Crystal record: Zr2Nb2FeCo (P4212)

This crystal was modelled from Ta4FeCo (I422) by making a 1 + 1 superlattice of Ta and Zr (001) planes, then replacing Ta by Nb.

Method
We optimised the atoms and lattice with plane-wave PBEsol in VASP, keeping the symmetry. For comparison we relaxed it with the machine-learned potential PET-OMat-S, r2SCAN (VASP) and MS1 (VASP).

Computing times, on virtual CPUs of a shared Intel Xeon server
Method | k-points | One run
PBEsol (VASP) | 6×5×5 | 2.2 min on 2 CPUs
r2SCAN (VASP) | 6×5×5 | 2.8 min on 8 CPUs
MS1 (VASP) | 6×5×5 | 3.1 min on 8 CPUs
PET-OMat-S | n/a | under 1 s on 1 CPU
One run is the wall time to compute the 12-atom cell from scratch, at fixed geometry with those k-points, plus any analysis of its bands, orbitals and charges, which differs between methods.

The properties listed below are for a state with no moment on Co or Fe. MS1 is a meta-GGA “made simple”, with one fitted parameter. The density of states is a broadened average over interpolated bands, and can be 20% or more from the value at the Fermi level itself.

Properties
Formation energy (eV/atom): PBEsol gives −0.150, PET-OMat-S gives −0.115, r2SCAN gives 0.010, MS1 gives −0.087
Volume per atom (Å³): PBEsol gives 16.25, PET-OMat-S gives 16.99, r2SCAN gives 16.73, MS1 gives 16.64
Bulk modulus (GPa): PET-OMat-S gives 140
Density of states within 0.4 eV of E_F (states/eV per atom): PBEsol gives 1.23, r2SCAN gives 1.15, MS1 gives 1.11

It has no band gap in PBEsol.

Stability
At 0 K, PET-OMat-S finds no imaginary vibration in a supercell of 24 atoms.

Structure
The crystal is tetragonal (P4212). Its primitive cell in extended XYZ format, in Å:
12
Lattice="0 0 5.2005 6.1239 0 0 0 6.1239 0" pbc="T T T"
Fe 0 0 5.106
Fe 3.062 3.062 2.695
Co 3.062 3.062 5.181
Co 0 0 2.62
Zr 5.102 2.04 1.3
Zr 4.084 5.102 1.3
Zr 1.022 4.084 1.3
Zr 2.04 1.022 1.3
Nb 2.064 5.126 3.9
Nb 0.998 2.064 3.9
Nb 4.06 0.998 3.9
Nb 5.126 4.06 3.9